Crystal record: ReWS3Se (P3m1)

ReWS3Se was derived from Mo2S3Se (P3m1; itself made from MoS2 by substitution) by replacing Mo by W, then replacing 50% of the W by Re in an ordered pattern.

How was it computed?
We optimised the atoms and lattice with plane-wave PBE+D3(BJ) in our DFT code, keeping the symmetry. We then ran all-electron LDA (VWN) (FLEUR) on the result.

Computing times, on virtual CPUs of a shared Intel Xeon (Granite Rapids) server
Method | k-points | One run
PBE+D3(BJ) (our DFT code) | 12×12×3 | 2.1 min on 1 CPU
LDA (VWN) (FLEUR) | 12×12×3 | not given
HSE06 (our DFT code) | 7×7×2 | 3 min on 2 CPUs
One run is the wall time to compute the 6-atom cell from scratch, at fixed geometry with those k-points, plus any analysis of its bands, orbitals and charges, which differs between methods.

The density of states is a broadened average over interpolated bands, and can be 20% or more from the value at the Fermi level itself. The formation energy's elemental references include the S8 molecule. The spins were started parallel, and another order may lie lower.

What does the calculation predict?
Property | Method and value
Formation energy (eV/atom) | PBE+D3(BJ) gives −0.568
Spin moment per atom (μB) | PBE+D3(BJ) gives 0.09, LDA (VWN) gives 0.07
Volume per atom (Å³) | PBE+D3(BJ) gives 17.98
Density of states at E_F (states/eV per atom) | PBE+D3(BJ) gives 0.34, LDA (VWN) gives 0.52

It has no band gap in PBE+D3(BJ), and the states at the Fermi level are mainly Re d.

Where are the atoms?
data_ReWS3Se
_symmetry_space_group_name_H-M 'P3m1'
_symmetry_Int_Tables_number 156
_cell_length_a 3.215
_cell_length_b 3.215
_cell_length_c 12.054
_cell_angle_alpha 90
_cell_angle_beta 90
_cell_angle_gamma 120
loop_
_atom_site_label
_atom_site_fract_x
_atom_site_fract_y
_atom_site_fract_z
S1 0 0 0.3723
S2 0.3333 0.6667 0.8853
S3 0 0 0.1228
Se1 0.3333 0.6667 0.6146
Re1 0.3333 0.6667 0.2474
W1 0 0 0.7575